Relaxed structures: Y2Sc3Al2N7

The amount of Si in Y2Sc3Al2N7 was varied, by putting it in place of one N atom (site 2 of 7) in cells of 42 and 14 atoms. In each cell the atoms and the lattice relaxed.

Si substituting for N (site 2 of 7) in Y2Sc3Al2N7 (R3m), 4.76% Si, spin-polarized, relaxed in PBEsol (VASP):
42
Lattice="0.0001 5.5416 -0.0003 -4.7992 2.7707 0.0003 1.5981 0.9226 18.3205" pbc="T T T"
Y 0.001 0 0.009
N 0 1.855 1.438
N -1.606 4.614 1.437
N -3.192 7.385 1.438
Sc 0.001 3.529 2.715
Sc -3.055 3.778 2.717
Sc -1.742 6.549 2.715
Si -0.001 5.541 4.127
N -1.599 2.768 4.176
N -3.202 5.543 4.176
Sc 0 2.011 5.6
Sc -1.743 4.535 5.602
Sc -3.057 7.306 5.6
N -3.228 3.678 6.864
N -0.001 3.724 6.864
N -1.574 6.449 6.864
Al -0.002 5.541 7.912
Al -1.602 2.769 8.044
Al -3.202 5.54 8.044
N 0 1.873 9.114
N -1.621 4.605 9.113
N -3.177 7.376 9.114
Al -3.207 3.69 10.302
Al -0.002 3.701 10.301
Al -1.595 6.46 10.301
N -1.601 2.77 11.377
N -3.201 5.541 11.377
N -0.001 5.541 11.358
Y -0.002 1.847 12.845
Y -1.602 4.617 12.845
Y -3.2 7.387 12.845
N -3.201 3.694 14.271
N -0.001 3.694 14.27
N -1.601 6.464 14.27
Sc -1.602 2.771 15.578
Sc -3.201 5.539 15.578
Sc 0 5.542 15.576
N 0.003 1.844 16.843
N -1.605 4.615 16.844
N -3.201 7.392 16.843
Y -0.001 3.694 18.292
Y -1.6 6.465 18.292

Si substituting for N (site 2 of 7) in Y2Sc3Al2N7 (R3m), 14.3% Si, relaxed in PBEsol (VASP):
14
Lattice="-1.5877 -2.7499 0 3.1753 0 0 -1.5877 0.9166 19.6582" pbc="T T T"
N 1.588 -0.917 1.154
Sc 0 -1.833 2.289
Si 0 0 4.454
Sc 1.588 -0.917 6.588
N 0 -1.833 7.74
Al 0 0 8.974
N -1.588 -0.917 9.994
Al 0 -1.833 11.283
N 0 0 12.276
Y -1.588 -0.917 13.838
N 0 -1.833 15.226
Sc 0 0 16.553
N -1.588 -0.917 17.817
Y 0 -1.833 19.251
